Monoclinic Ti5NiBPbSi from first principles

Ti5NiBPbSi was modelled from Ti6BSi2 (P-62m) by replacing 16.7% of the Ti by Ni in an ordered pattern, then replacing 50% of the Si by Pb in an ordered pattern.

We optimised the atoms and lattice with plane-wave PBEsol in GPAW, keeping the symmetry. For comparison we relaxed it with the machine-learned potential MACE-MPA-0.

Computing times, on virtual CPUs of a shared server
Method | k-points | One run
PBEsol (GPAW) | 6×6×9 | 3.7 min on 8 CPUs
MS2 (VASP) | 6×6×9 | not given
MACE-MPA-0 | n/a | under 1 s on 1 CPU
One run is the wall time to compute the 9-atom cell from scratch, at fixed geometry with those k-points, plus any analysis of its bands, orbitals and charges, which differs between methods.

The density of states is a broadened average over interpolated bands, and can be 20% or more from the value at the Fermi level itself. The properties listed below are for a state with no moment on Ni.

data_Ti5NiBPbSi
_symmetry_space_group_name_H-M 'Pm'
_symmetry_Int_Tables_number 6
_cell_length_a 6.69
_cell_length_b 3.389
_cell_length_c 6.703
_cell_angle_alpha 90
_cell_angle_beta 118.74
_cell_angle_gamma 90
loop_
_atom_site_label
_atom_site_fract_x
_atom_site_fract_y
_atom_site_fract_z
B1 0.0045 0 0.9778
Pb1 0.3227 0.5 0.6629
Si1 0.6677 0.5 0.3415
Ni1 0.9865 0.5 0.7747
Ti1 0.2285 0.5 0.2137
Ti2 0.7694 0.5 0.0085
Ti3 0.9666 0 0.3784
Ti4 0.6435 0 0.6109
Ti5 0.4107 0 0.0317

Formation energy (eV/atom): PBEsol gives −0.436, MACE-MPA-0 gives −0.429
Volume per atom (Å³): PBEsol gives 14.81, MACE-MPA-0 gives 15.22
Bulk modulus (GPa): MACE-MPA-0 gives 134
Density of states within 0.4 eV of E_F (states/eV per atom): PBEsol gives 0.97

It has no band gap in PBEsol, and the states at the Fermi level are mainly Ti d.

At 0 K, MACE-MPA-0 finds no imaginary vibration in a supercell of 18 atoms. Its PBEsol energy of mixing from Ti5NiBSi2 and Ti5NiBPb2 in the Amm2 structure is +17 meV/atom.